Relaxed structures: CaPt3B

One point defect at a time was put into CaPt3B: Pt-on-B antisite; Ca-on-Pt antisite; N interstitial. The perfect cell has 30 atoms. Its lattice was held, and the atoms relaxed.

A neutral Pt-on-B antisite in CaPt3B (P-6m2), 30-atom cell, relaxed in r2SCAN:
{"group": "R32", "cell": {"a": 9.448, "c": 18.025}, "sites": [["B", "3a", 0, 0, 0], ["B", "6c", 0, 0, 0.1575], ["B", "6c", 0, 0, 0.3159], ["Ca", "9d", 0, 0.6746, 0], ["Ca", "9e", 0, 0.6963, 0.5], ["Pt", "3b", 0, 0, 0.5], ["Pt", "18f", 0.0034, 0.173, 0.9207], ["Pt", "18f", 0.005, 0.1741, 0.7647], ["Pt", "18f", 0.0064, 0.182, 0.3892]]}

A neutral Pt-on-B antisite in CaPt3B (P-6m2), 30-atom cell, relaxed in PBEsol:
{"group": "R32", "cell": {"a": 9.407, "c": 17.853}, "sites": [["B", "3a", 0, 0, 0], ["B", "6c", 0, 0, 0.1569], ["B", "6c", 0, 0, 0.3149], ["Ca", "9d", 0, 0.6747, 0], ["Ca", "9e", 0, 0.6967, 0.5], ["Pt", "3b", 0, 0, 0.5], ["Pt", "18f", 0.003, 0.1736, 0.921], ["Pt", "18f", 0.0044, 0.1746, 0.7654], ["Pt", "18f", 0.0068, 0.1824, 0.3886]]}

A neutral Ca-on-Pt antisite in CaPt3B (P-6m2), 30-atom cell, relaxed in r2SCAN:
{"group": "C2", "cell": {"a": 13.197, "b": 9.448, "c": 8.115, "beta": 113.35}, "sites": [["B", "4c", 0.0844, 0.5838, 0.4243], ["B", "4c", 0.0924, 0.0583, 0.9151], ["B", "4c", 0.2496, 0.0854, 0.746], ["Ca", "2a", 0, 0.2757, 0], ["Ca", "4c", 0.0856, 0.7516, 0.9205], ["Ca", "4c", 0.0902, 0.2514, 0.4368], ["Ca", "4c", 0.2409, 0.7453, 0.7394], ["Pt", "2b", 0, 0.7492, 0.5], ["Pt", "4c", 0.0821, 0.4928, 0.6737], ["Pt", "4c", 0.0828, 0.0077, 0.1676], ["Pt", "4c", 0.0832, 0.5149, 0.172], ["Pt", "4c", 0.0834, 0.9934, 0.6599], ["Pt", "4c", 0.1649, 0.2454, 0.8375], ["Pt", "4c", 0.1689, 0.7624, 0.34], ["Pt", "4c", 0.2417, 0.4896, 0.0016], ["Pt", "4c", 0.2487, 0.0056, 0.4938]]}

A neutral Ca-on-Pt antisite in CaPt3B (P-6m2), 30-atom cell, relaxed in PBEsol:
{"group": "C2", "cell": {"a": 13.083, "b": 9.407, "c": 8.057, "beta": 113.08}, "sites": [["B", "4c", 0.0843, 0.5841, 0.4239], ["B", "4c", 0.0918, 0.0591, 0.9147], ["B", "4c", 0.2497, 0.0858, 0.7462], ["Ca", "2a", 0, 0.2747, 0], ["Ca", "4c", 0.0854, 0.752, 0.9203], ["Ca", "4c", 0.0897, 0.2512, 0.4355], ["Ca", "4c", 0.2414, 0.7454, 0.7402], ["Pt", "2b", 0, 0.7501, 0.5], ["Pt", "4c", 0.0825, 0.5142, 0.1706], ["Pt", "4c", 0.0826, 0.493, 0.6735], ["Pt", "4c", 0.0832, 0.0064, 0.1682], ["Pt", "4c", 0.0834, 0.9936, 0.6593], ["Pt", "4c", 0.165, 0.2462, 0.8369], ["Pt", "4c", 0.1686, 0.7618, 0.3401], ["Pt", "4c", 0.2417, 0.4902, 0.0007], ["Pt", "4c", 0.2487, 0.0046, 0.4937]]}

A neutral N interstitial in CaPt3B (P-6m2), 30-atom cell, relaxed in r2SCAN:
31
Lattice="-2.7275 -4.7242 6.0083 5.455 0 6.0083 -2.7275 4.7242 6.0083" pbc="T T T"
Ca -0.054 0.006 2.987
Pt -1.374 2.317 4.332
Pt -1.323 -2.329 4.436
Pt 2.777 0.06 4.678
Ca 0.001 0.084 5.996
B 0.001 2.908 5.996
B 2.718 -1.586 6.081
Pt -2.776 0.06 7.314
Pt -1.321 -2.317 7.401
Pt 2.761 0.047 7.521
Pt 1.324 -2.329 7.556
Pt -1.366 2.315 7.658
Pt 1.375 2.317 7.66
B -2.75 -1.654 8.828
B 2.728 -1.565 9
Ca 0.056 0.006 9.005
B 0.024 3.07 9.172
Pt -2.713 0.097 10.032
Pt -1.36 -2.409 10.342
Pt 1.33 -2.36 10.482
Pt 2.695 0.047 10.479
Pt 1.405 2.348 10.635
Pt -1.405 2.408 10.599
B 2.738 -1.586 11.919
N -2.727 -0.404 12.004
Ca -5.193 -0.042 12.002
Ca -0.261 -0.042 12.006
Pt 1.324 -2.376 13.373
Pt 1.399 2.364 13.527
Pt -2.74 0.097 13.976
Ca 0.001 0.02 15.008

A neutral N interstitial in CaPt3B (P-6m2), 30-atom cell, relaxed in PBEsol:
31
Lattice="-2.7157 -4.7037 5.951 5.4313 0 5.951 -2.7157 4.7037 5.951" pbc="T T T"
Ca -0.051 0.008 2.96
Pt -1.37 2.311 4.292
Pt -1.314 -2.326 4.392
Pt 2.76 0.061 4.638
Ca 0.001 0.082 5.939
B 0.001 2.885 5.939
B 2.708 -1.578 6.028
Pt -2.759 0.061 7.24
Pt -1.312 -2.313 7.325
Pt 1.315 -2.326 7.486
Pt 2.745 0.05 7.456
Pt -1.363 2.307 7.588
Pt 1.371 2.311 7.586
B -2.737 -1.639 8.738
B 2.716 -1.557 8.914
Ca 0.053 0.008 8.918
B 0.023 3.065 9.091
Pt -2.7 0.099 9.943
Pt -1.352 -2.397 10.241
Pt 1.319 -2.354 10.376
Pt 2.687 0.05 10.372
Pt 1.404 2.336 10.538
Pt -1.403 2.391 10.504
B 2.725 -1.578 11.801
N -2.715 -0.399 11.89
Ca -5.186 -0.043 11.889
Ca -0.244 -0.043 11.891
Pt 1.313 -2.368 13.241
Pt 1.398 2.35 13.404
Pt -2.73 0.099 13.836
Ca 0.001 0.017 14.865
